Relaxed structures: Co2PtGa3

Superlattices of Co2PtGa3 and Co2PtAl3 were built with (100) interfaces. Each has n planes of Ga and then n of Al, and n was varied. Indices refer to the conventional cell of the ordered crystal (P4/mmm). Each stands free: its atoms and lattice relaxed, so the two kinds of layer share one in-plane lattice. The two pure crystals are given unstrained, in the same structure.

Co2PtGa3 (P4/mmm), relaxed in r2SCAN (VASP):
{"group": "P4/mmm", "cell": {"a": 2.776, "c": 9.817}, "sites": [["Co", "2g", 0, 0, 0.3466], ["Ga", "1d", 0.5, 0.5, 0.5], ["Ga", "2h", 0.5, 0.5, 0.1931], ["Pt", "1a", 0, 0, 0]]}

Co2PtGa3 (P4/mmm), relaxed in PBEsol (VASP):
{"group": "P4/mmm", "cell": {"a": 2.771, "c": 9.785}, "sites": [["Co", "2g", 0, 0, 0.3463], ["Ga", "1d", 0.5, 0.5, 0.5], ["Ga", "2h", 0.5, 0.5, 0.1925], ["Pt", "1a", 0, 0, 0]]}

Co4Pt2Al3Ga3 (Pmmm), 1 + 1 superlattice, relaxed in PBEsol (VASP):
{"group": "Pmmm", "cell": {"a": 2.786, "b": 5.559, "c": 9.603}, "sites": [["Al", "1h", 0.5, 0.5, 0.5], ["Al", "2t", 0.5, 0.5, 0.1903], ["Co", "4u", 0, 0.2499, 0.3456], ["Ga", "1d", 0.5, 0, 0.5], ["Ga", "2s", 0.5, 0, 0.1936], ["Pt", "2m", 0, 0.2512, 0]]}

Co4Pt2Al3Ga3 (Pmmm), 2 + 2 superlattice, relaxed in r2SCAN (VASP):
{"group": "Pmmm", "cell": {"a": 2.793, "b": 9.591, "c": 11.161}, "sites": [["Al", "2t", 0.5, 0.5, 0.1236], ["Al", "4v", 0.5, 0.1911, 0.1248], ["Co", "2m", 0, 0.3449, 0], ["Co", "2n", 0, 0.3476, 0.5], ["Co", "4u", 0, 0.346, 0.2496], ["Ga", "2t", 0.5, 0.5, 0.3733], ["Ga", "4v", 0.5, 0.1936, 0.3747], ["Pt", "1a", 0, 0, 0], ["Pt", "1c", 0, 0, 0.5], ["Pt", "2q", 0, 0, 0.248]]}

Co4Pt2Al3Ga3 (Pmmm), 2 + 2 superlattice, relaxed in PBEsol (VASP):
{"group": "Pmmm", "cell": {"a": 2.788, "b": 9.584, "c": 11.137}, "sites": [["Al", "2t", 0.5, 0.5, 0.1237], ["Al", "4v", 0.5, 0.1908, 0.125], ["Co", "2m", 0, 0.3443, 0], ["Co", "2n", 0, 0.3475, 0.5], ["Co", "4u", 0, 0.3456, 0.25], ["Ga", "2t", 0.5, 0.5, 0.3733], ["Ga", "4v", 0.5, 0.1932, 0.3748], ["Pt", "1a", 0, 0, 0], ["Pt", "1c", 0, 0, 0.5], ["Pt", "2q", 0, 0, 0.2483]]}

Co2PtAl3 (P4/mmm), relaxed in PBEsol (VASP):
{"group": "P4/mmm", "cell": {"a": 2.797, "c": 9.418}, "sites": [["Al", "1d", 0.5, 0.5, 0.5], ["Al", "2h", 0.5, 0.5, 0.1915], ["Co", "2g", 0, 0, 0.3448], ["Pt", "1a", 0, 0, 0]]}
